YScCS (P-3m1)

This crystal was modelled from YScCSe (P-3m1) by replacing Se by S.

How was it computed?
PBEsol: plane-wave DFT, gave the structure
PET-MAD-S 1.6: machine-learned potential, relaxed for itself
r2SCAN: meta-GGA DFT, relaxed for itself
HSE06: hybrid DFT, relaxed for itself

Computing times, on virtual CPUs of a shared AMD EPYC server
Method | k-points | One run
PBEsol | 11×11×3 | 19 s on 1 CPU
r2SCAN | 11×11×3 | 36 s on 1 CPU
HSE06 | 9×9×3 | 47 s on 4 CPUs
PET-MAD-S 1.6 | n/a | under 1 s on 1 CPU
One run is the wall time to compute the 8-atom cell from scratch, at fixed geometry with those k-points, plus any analysis of its bands, orbitals and charges, which differs between methods.

The formation energy's elemental references include diamond-cubic C and the S8 molecule. The density of states is a broadened average over interpolated bands, and can be 20% or more from the value at the Fermi level itself.

Where are the atoms?
Trigonal, P-3m1 (No. 164), with a = 3.542 Å, c = 12.297 Å
C 1a (0, 0, 0), 1b (0, 0, 1/2)
Sc 2d (1/3, 2/3, 0.4030)
S 2d (2/3, 1/3, 0.2649)
Y 2d (1/3, 2/3, 0.1106)

What is known of its stability?
At 0 K, PBEsol finds no imaginary vibration in a supercell of 256 atoms.

What does the calculation predict?
Property | Method and value
Band gap (eV) | PBEsol gives 0.00, r2SCAN gives 0.16
Formation energy (eV/atom) | PBEsol gives −1.343, PET-MAD-S 1.6 gives −1.538, r2SCAN gives −1.546, HSE06 gives −1.469
Volume per atom (Å³) | PBEsol gives 16.70, PET-MAD-S 1.6 gives 17.33, r2SCAN gives 17.26, HSE06 gives 17.13
Bulk modulus (GPa) | PBEsol gives 122, PET-MAD-S 1.6 gives 105
Density of states at E_F (states/eV per atom) | PBEsol gives 0.08
Shear modulus (GPa) | PBEsol gives 84, PET-MAD-S 1.6 gives 81
Debye temperature from elasticity (K) | PBEsol gives 561, PET-MAD-S 1.6 gives 553
Highest phonon at Γ (cm⁻¹) | PBEsol gives 566, PET-MAD-S 1.6 gives 580

It has no band gap in PBEsol, and the states at the Fermi level are mainly Y d and C p.